Relaxed structures: Si3C2Ge

In Si3C2Ge, every Si atom was replaced by Sn or Pb. Each began in the structure of Si3C2Ge, and the atoms and the lattice relaxed within its symmetry.

Sn3C2Ge (I-4m2), relaxed in PBEsol (VASP):
{"group": "I-4m2", "cell": {"a": 3.8, "c": 16.247}, "sites": [["C", "4e", 0, 0, 0.3219], ["Ge", "2a", 0, 0, 0], ["Sn", "2c", 0, 0.5, 0.25], ["Sn", "4f", 0, 0.5, 0.6038]]}

Pb3C2Ge (I-4m2), relaxed in PBEsol (VASP):
{"group": "I-4m2", "cell": {"a": 3.884, "c": 17.939}, "sites": [["C", "4e", 0, 0, 0.3225], ["Ge", "2a", 0, 0, 0], ["Pb", "2c", 0, 0.5, 0.25], ["Pb", "4f", 0, 0.5, 0.6058]]}
